Relaxed structures: NbMo3S3Se5

In NbMo3S3Se5, one S atom in 6 (next to 2 Mo and 1 Nb) was replaced by N, Cl or Bi. All runs used one cell of 24 atoms, in which the atoms and the lattice relaxed.

N substituting for S (next to 2 Mo and 1 Nb) in NbMo3S3Se5 (Cm), 1 in 6, relaxed in r2SCAN+D3(BJ):
24
Lattice="1.2228 3.2842 -5.531 -1.2224 3.2841 5.531 11.9587 -1.6414 5.3293" pbc="T T T"
Se 2.376 3.284 -3.366
Nb 3.583 3.284 -1.114
S 1.901 1.633 -0.505
S 1.9 4.934 -0.505
Se 8.205 3.286 -0.344
Se 5.06 1.637 0.191
Mo 9.618 1.642 0.958
Mo 2.974 1.775 1.671
Mo 2.974 4.792 1.67
Se 0.94 3.284 2.118
S 7.754 1.643 2.464
S 7.757 4.928 2.462
N 3.649 3.284 2.712
S 4.219 -0.001 2.83
Se 10.873 1.642 3.152
Mo 9.02 0.002 3.685
Mo 9.023 3.285 3.683
Nb 2.383 3.283 4.318
Se 6.983 3.284 5.18
Se 3.838 1.646 5.722
Se 10.216 -0.004 5.9
Se 10.218 3.29 5.899
Mo 8.402 1.644 6.487
Se 9.645 1.644 8.686

N substituting for S (next to 2 Mo and 1 Nb) in NbMo3S3Se5 (Cm), 1 in 6, relaxed in rVV10 (doubtful: it relaxed to a cell whose proportions differ from the given one's by over 8%):
24
Lattice="1.2506 3.3343 -5.6091 -1.2502 3.3343 5.6092 12.0462 -1.6664 5.3639" pbc="T T T"
Se 2.384 3.334 -3.42
Nb 3.619 3.335 -1.138
S 1.916 1.657 -0.518
S 1.916 5.011 -0.518
Se 8.257 3.336 -0.392
Se 5.126 1.664 0.19
Mo 9.696 1.667 0.935
Mo 2.999 1.792 1.69
Mo 2.999 4.876 1.689
Se 0.924 3.334 2.139
S 7.805 1.668 2.461
S 7.808 5.003 2.458
N 3.653 3.334 2.739
S 4.255 -0.001 2.873
Se 10.977 1.667 3.166
Mo 9.086 0.002 3.699
Mo 9.089 3.335 3.697
Nb 2.386 3.333 4.388
Se 7.007 3.334 5.21
Se 3.876 1.669 5.8
Se 10.304 3.34 5.949
Se 10.302 -0.004 5.95
Mo 8.452 1.669 6.543
Se 9.722 1.669 8.778

N substituting for S (next to 2 Mo and 1 Nb) in NbMo3S3Se5 (Cm), 1 in 6, relaxed in HSE06+D3(BJ):
24
Lattice="1.1957 3.2185 -5.4281 -1.1953 3.2183 5.428 11.4912 -1.6086 5.1854" pbc="T T T"
Se 2.24 3.218 -3.332
Nb 3.446 3.221 -1.121
S 1.761 1.601 -0.517
S 1.757 4.837 -0.518
Se 7.84 3.221 -0.371
Se 4.921 1.605 0.173
Mo 9.253 1.608 0.912
Mo 2.859 1.755 1.63
Mo 2.858 4.681 1.626
Se 0.847 3.218 2.062
S 7.395 1.611 2.387
S 7.399 4.828 2.384
N 3.582 3.219 2.661
S 4.11 -0.002 2.764
Se 10.516 1.608 3.071
Mo 8.668 0.002 3.59
Mo 8.673 3.218 3.587
Nb 2.277 3.216 4.216
Se 6.645 3.218 5.046
Se 3.727 1.613 5.602
Se 9.873 -0.006 5.766
Se 9.876 3.226 5.764
Mo 8.065 1.612 6.338
Se 9.312 1.612 8.503

Cl substituting for S (next to 2 Mo and 1 Nb) in NbMo3S3Se5 (Cm), 1 in 6, relaxed in r2SCAN+D3(BJ):
24
Lattice="1.2005 3.2947 -5.5669 -1.2005 3.295 5.567 11.8712 -1.6472 5.3903" pbc="T T T"
Se 2.257 3.295 -3.439
Nb 3.49 3.295 -1.177
S 1.803 1.632 -0.545
S 1.803 4.958 -0.545
Se 8.112 3.295 -0.282
Se 4.982 1.652 0.126
Mo 9.527 1.648 1.019
Mo 2.911 1.625 1.581
Mo 2.911 4.965 1.581
Se 1.092 3.295 2.153
S 7.666 1.647 2.541
S 7.665 4.943 2.542
S 4.168 0 2.82
Cl 4.244 3.295 2.839
Se 10.777 1.648 3.216
Mo 8.936 0 3.763
Mo 8.936 3.295 3.762
Nb 2.296 3.295 4.415
Se 6.913 3.295 5.289
Se 3.782 1.643 5.693
Se 10.139 0.001 5.981
Se 10.138 3.294 5.981
Mo 8.325 1.646 6.587
Se 9.577 1.647 8.783

Cl substituting for S (next to 2 Mo and 1 Nb) in NbMo3S3Se5 (Cm), 1 in 6, relaxed in rVV10 (doubtful: it relaxed to a cell whose proportions differ from the given one's by over 8%):
24
Lattice="1.2252 3.3453 -5.6497 -1.2252 3.3452 5.6496 11.9771 -1.6727 5.4406" pbc="T T T"
Se 2.269 3.345 -3.494
Nb 3.528 3.345 -1.197
S 1.818 1.657 -0.558
S 1.818 5.034 -0.558
Se 8.175 3.345 -0.319
Se 5.049 1.677 0.129
Mo 9.616 1.674 1.007
Mo 2.938 1.647 1.601
Mo 2.938 5.044 1.601
Se 1.084 3.345 2.18
S 7.728 1.672 2.55
S 7.727 5.018 2.55
S 4.21 0 2.864
Cl 4.287 3.345 2.883
Se 10.892 1.673 3.241
Mo 9.014 0 3.789
Mo 9.014 3.345 3.788
Nb 2.309 3.345 4.482
Se 6.952 3.345 5.335
Se 3.824 1.668 5.778
Se 10.239 0.001 6.044
Se 10.238 3.344 6.044
Mo 8.39 1.671 6.658
Se 9.668 1.672 8.89

Cl substituting for S (next to 2 Mo and 1 Nb) in NbMo3S3Se5 (Cm), 1 in 6, relaxed in HSE06+D3(BJ):
24
Lattice="1.178 3.2287 -5.4565 -1.1784 3.2286 5.4563 11.4132 -1.615 5.2321" pbc="T T T"
Se 2.132 3.228 -3.391
Nb 3.364 3.228 -1.169
S 1.672 1.601 -0.557
S 1.671 4.856 -0.557
Se 7.762 3.228 -0.318
Se 4.852 1.617 0.114
Mo 9.178 1.615 0.963
Mo 2.793 1.595 1.535
Mo 2.793 4.861 1.535
Se 0.976 3.228 2.085
S 7.321 1.613 2.449
S 7.32 4.844 2.449
S 4.062 0 2.755
Cl 4.119 3.228 2.768
Se 10.43 1.614 3.126
Mo 8.596 -0.001 3.654
Mo 8.596 3.228 3.654
Nb 2.186 3.228 4.307
Se 6.587 3.228 5.143
Se 3.674 1.611 5.571
Se 9.809 0 5.833
Se 9.808 3.228 5.833
Mo 8 1.613 6.42
Se 9.253 1.614 8.582

Bi substituting for S (next to 2 Mo and 1 Nb) in NbMo3S3Se5 (Cm), 1 in 6, relaxed in r2SCAN+D3(BJ):
24
Lattice="1.1695 3.2968 -5.5357 -1.1696 3.2968 5.5357 12.2266 -1.6486 5.5013" pbc="T T T"
Se 2.209 3.297 -3.43
Nb 3.474 3.297 -1.195
S 1.78 1.628 -0.564
S 1.78 4.965 -0.563
Se 8.39 3.297 -0.118
Se 4.987 1.656 0.083
Mo 9.83 1.653 1.168
Mo 2.873 1.648 1.6
Mo 2.873 4.946 1.6
Se 1.04 3.297 2.109
S 7.976 1.643 2.688
S 7.976 4.951 2.688
S 4.165 0 2.8
Bi 4.912 3.297 2.834
Se 11.092 1.651 3.355
Mo 9.254 0 3.905
Mo 9.247 3.297 3.9
Nb 2.282 3.297 4.301
Se 7.229 3.297 5.434
Se 3.818 1.64 5.619
Se 10.476 0 6.104
Se 10.47 3.297 6.102
Mo 8.661 1.644 6.704
Se 9.923 1.646 8.891

Bi substituting for S (next to 2 Mo and 1 Nb) in NbMo3S3Se5 (Cm), 1 in 6, relaxed in rVV10 (doubtful: it relaxed to a cell whose proportions differ from the given one's by over 8%):
24
Lattice="1.1796 3.3469 -5.6255 -1.1797 3.3467 5.6254 12.347 -1.6738 5.5936" pbc="T T T"
Se 2.214 3.347 -3.488
Nb 3.51 3.347 -1.216
S 1.797 1.654 -0.576
S 1.797 5.04 -0.576
Se 8.45 3.347 -0.114
Se 5.053 1.682 0.078
Mo 9.92 1.679 1.195
Mo 2.903 1.672 1.619
Mo 2.904 5.021 1.619
Se 1.034 3.347 2.138
S 8.043 1.668 2.742
S 8.043 5.025 2.742
S 4.212 0 2.838
Bi 4.981 3.347 2.894
Se 11.215 1.676 3.416
Mo 9.34 0 3.974
Mo 9.333 3.347 3.969
Nb 2.309 3.347 4.361
Se 7.279 3.346 5.531
Se 3.873 1.665 5.703
Se 10.591 0 6.207
Se 10.584 3.347 6.206
Mo 8.741 1.667 6.821
Se 10.036 1.67 9.041

Bi substituting for S (next to 2 Mo and 1 Nb) in NbMo3S3Se5 (Cm), 1 in 6, relaxed in HSE06+D3(BJ):
24
Lattice="1.1433 3.2245 -5.4024 -1.1435 3.2245 5.4023 11.8087 -1.6128 5.3383" pbc="T T T"
Se 2.093 3.224 -3.355
Nb 3.367 3.225 -1.169
S 1.647 1.594 -0.559
S 1.648 4.855 -0.558
Se 8.05 3.224 -0.158
Se 4.894 1.621 0.088
Mo 9.499 1.619 1.107
Mo 2.77 1.618 1.561
Mo 2.771 4.831 1.561
Se 0.935 3.225 2.052
S 7.652 1.602 2.585
S 7.653 4.846 2.585
S 4.079 0 2.741
Bi 4.828 3.224 2.751
Se 10.771 1.616 3.255
Mo 8.937 -0.001 3.785
Mo 8.927 3.224 3.778
Nb 2.187 3.224 4.209
Se 6.919 3.223 5.271
Se 3.751 1.604 5.49
Se 10.175 -0.001 5.938
Se 10.166 3.225 5.934
Mo 8.357 1.605 6.509
Se 9.628 1.608 8.659
